Relaxed structures: NbNO2F6

Hydrostatic pressure was applied to NbNO2F6. The atoms and the lattice relaxed at each pressure.

NbNO2F6 (C2/m), at 0.5 GPa, relaxed in r2SCAN+D3(BJ) (VASP) (doubtful):
{"group": "C2/m", "cell": {"a": 8.788, "b": 5.929, "c": 4.941, "beta": 90.97}, "sites": [["F", "4i", 0.1307, 0, 0.309], ["F", "8j", 0.1171, 0.2319, 0.8343], ["N", "2d", 0, 0.5, 0.5], ["Nb", "2a", 0, 0, 0], ["O", "4i", 0.1097, 0.5, 0.3834]]}

NbNO2F6 (C2/m), at 0.5 GPa, relaxed in rev-vdW-DF2 (VASP):
{"group": "C2/m", "cell": {"a": 8.889, "b": 6.018, "c": 4.994, "beta": 91.46}, "sites": [["F", "4i", 0.133, 0, 0.3049], ["F", "8j", 0.1151, 0.2292, 0.8334], ["N", "2d", 0, 0.5, 0.5], ["Nb", "2a", 0, 0, 0], ["O", "4i", 0.1093, 0.5, 0.3859]]}

NbNO2F6 (C2/m), at 1 GPa, relaxed in r2SCAN+D3(BJ) (VASP) (doubtful):
{"group": "C2/m", "cell": {"a": 8.725, "b": 5.882, "c": 4.91, "beta": 90.58}, "sites": [["F", "4i", 0.1293, 0, 0.3123], ["F", "8j", 0.1191, 0.2338, 0.8349], ["N", "2d", 0, 0.5, 0.5], ["Nb", "2a", 0, 0, 0], ["O", "4i", 0.1103, 0.5, 0.3808]]}

NbNO2F6 (C2/m), at 1 GPa, relaxed in rev-vdW-DF2 (VASP):
{"group": "C2/m", "cell": {"a": 8.814, "b": 5.963, "c": 4.956, "beta": 90.95}, "sites": [["F", "4i", 0.1312, 0, 0.3089], ["F", "8j", 0.1175, 0.2314, 0.8341], ["N", "2d", 0, 0.5, 0.5], ["Nb", "2a", 0, 0, 0], ["O", "4i", 0.11, 0.5, 0.3825]]}

NbNO2F6 (C2/m), at 1.5 GPa, relaxed in r2SCAN+D3(BJ) (VASP) (doubtful):
{"group": "C2/m", "cell": {"a": 8.674, "b": 5.844, "c": 4.882, "beta": 90.3}, "sites": [["F", "4i", 0.1284, 0, 0.315], ["F", "8j", 0.1205, 0.2353, 0.8352], ["N", "2d", 0, 0.5, 0.5], ["Nb", "2a", 0, 0, 0], ["O", "4i", 0.1108, 0.5, 0.3787]]}

NbNO2F6 (C2/m), at 1.5 GPa, relaxed in rev-vdW-DF2 (VASP):
{"group": "C2/m", "cell": {"a": 8.756, "b": 5.914, "c": 4.925, "beta": 90.59}, "sites": [["F", "4i", 0.1299, 0, 0.3121], ["F", "8j", 0.1193, 0.2333, 0.8347], ["N", "2d", 0, 0.5, 0.5], ["Nb", "2a", 0, 0, 0], ["O", "4i", 0.1106, 0.5, 0.3801]]}
